Relaxed structures: YNiO3

One point defect at a time was put into YNiO3: O vacancy (5-fold site); O vacancy (4-fold site); Y vacancy. The perfect cell has 40 atoms. Its lattice was held, and the atoms relaxed.

A neutral O vacancy (5-fold site) in YNiO3 (Pnma), 40-atom cell, spin-polarized, relaxed in PBE:
39
Lattice="-5.5558 0 -5.1944 5.5558 0 -5.1944 0 -7.4629 -5.1944" pbc="T T T"
O 0.174 -5.601 -12.456
O -1.092 -3.349 -11.409
O 3.032 -5.536 -10.978
O -2.613 -5.607 -10.92
Y 0.448 -1.906 -10.475
Ni 2.784 -7.418 -10.404
Y -0.435 -5.575 -10.286
O -4.447 -7.148 -9.356
O 1.076 -7.063 -9.397
O 1.073 -4.111 -9.41
O 3.871 -4.137 -8.889
O -1.684 -7.077 -8.795
O 3.828 -7.079 -8.775
O -1.676 -4.096 -8.699
O -0.234 -1.912 -8.288
Y -3.196 -5.602 -7.909
Y 2.326 -5.559 -7.897
Ni -0.012 -7.434 -7.769
Ni -0.027 -3.727 -7.776
Y -2.44 -1.794 -7.783
Ni -0.003 -0.034 -7.759
Y 3.218 -1.858 -7.671
O 0.15 -5.527 -7.19
O -3.784 -3.335 -6.781
O 1.601 -3.305 -6.819
O -3.881 -0.371 -6.767
O 1.71 -0.372 -6.78
O -1.111 -0.492 -6.205
O 4.484 -0.39 -6.173
Y 0.476 -1.811 -5.27
Ni -2.774 -3.751 -5.215
Ni 2.762 -3.736 -5.202
Ni -2.761 -0.028 -5.195
Y -0.389 -5.715 -5.012
O -2.894 -1.923 -4.667
O 2.615 -1.843 -4.719
O 1.042 -4.091 -4.241
O -0.139 -1.867 -3.125
Ni 0.007 -3.735 -2.611

A neutral O vacancy (4-fold site) in YNiO3 (Pnma), 40-atom cell, spin-polarized, relaxed in PBE:
39
Lattice="-5.5558 0 -5.1944 5.5558 0 -5.1944 0 -7.4629 -5.1944" pbc="T T T"
Ni 0.004 -7.455 -12.997
O -1.01 -3.442 -11.407
O -2.604 -5.597 -10.941
O 2.902 -5.597 -10.923
Y 0.421 -1.906 -10.511
Ni -2.791 -7.452 -10.396
Ni 2.784 -7.459 -10.383
Ni 2.784 -3.736 -10.383
Y -0.455 -5.597 -10.225
O 1.086 -7.058 -9.371
O 1.086 -4.136 -9.371
O -4.506 -7.008 -9.323
O -1.674 -7.031 -8.804
O -1.674 -4.163 -8.804
O 3.926 -7.048 -8.737
O 3.926 -4.147 -8.737
O -0.188 -1.954 -8.347
Y -3.178 -5.597 -7.928
Y 2.356 -5.597 -7.91
Ni -0.002 -7.449 -7.794
Ni -0.002 -3.746 -7.794
Y -2.361 -1.875 -7.687
Y 3.195 -1.856 -7.687
O 0.183 -5.597 -7.23
O -3.901 -3.424 -6.849
O 1.679 -3.319 -6.787
O -3.877 -0.412 -6.787
O 1.655 -0.307 -6.849
O -1.089 -3.32 -6.209
O 4.467 -0.412 -6.209
O -1.01 -0.29 -6.213
Y 0.421 -1.825 -5.317
Ni 2.765 -3.742 -5.202
Y -0.447 -5.597 -5.088
O -2.956 -1.856 -4.66
O 2.6 -1.875 -4.66
O 1.05 -4.186 -4.129
O -0.188 -1.777 -3.152
Ni 0.004 -3.74 -2.608

A neutral Y vacancy in YNiO3 (Pnma), 40-atom cell, spin-polarized, relaxed in PBE:
39
Lattice="-5.5558 0 -5.1944 5.5558 0 -5.1944 0 -7.4629 -5.1944" pbc="T T T"
Ni -0.015 -7.417 -12.938
Ni -0.015 -3.777 -12.938
O 0.212 -5.597 -12.533
O -1.172 -3.248 -11.478
O -2.817 -5.597 -10.882
O 3 -5.597 -10.884
Y 0.418 -1.876 -10.496
Ni 2.776 -7.455 -10.368
Ni -2.665 -7.411 -10.392
Ni -2.665 -3.784 -10.392
Ni 2.776 -3.739 -10.368
O 1.136 -7.123 -9.367
O 1.136 -4.071 -9.367
O -4.435 -7.122 -9.346
O 3.891 -7.076 -8.802
O 3.891 -4.118 -8.802
O -1.749 -7.23 -8.718
O -1.749 -3.964 -8.718
O -0.146 -1.88 -8.303
Ni -0.007 -7.438 -7.859
Y -3.153 -5.597 -7.893
Y 2.33 -5.597 -7.926
Ni -0.007 -3.757 -7.859
Y -2.388 -1.883 -7.701
Y 3.168 -1.848 -7.701
O 0.134 -5.597 -7.304
O 1.662 -3.369 -6.783
O -3.894 -0.362 -6.783
O -3.888 -3.359 -6.742
O 1.668 -0.372 -6.742
O -1.172 -0.484 -6.284
O -1.084 -3.397 -6.207
O 4.472 -0.335 -6.207
Y 0.418 -1.856 -5.301
Y -0.338 -5.597 -5.091
O -2.921 -1.873 -4.715
O 2.635 -1.859 -4.715
O 1.121 -4.072 -4.151
O -0.146 -1.851 -3.109
